Relaxed structures: CdSnSbBi

In CdSnSbBi, every Sb atom was replaced by P or As. Each began in the structure of CdSnSbBi, and the atoms and the lattice relaxed within its symmetry.

CdSnAsBi (R3m), held on the lattice of CdSnSbBi, relaxed in PBE (GPAW):
{"group": "R3m", "cell": {"a": 4.759, "c": 22.917}, "sites": [["As", "3a", 0, 0, 0.8687], ["Bi", "3a", 0, 0, 0.3758], ["Cd", "3a", 0, 0, 0.5206], ["Sn", "3a", 0, 0, 0.9849]]}
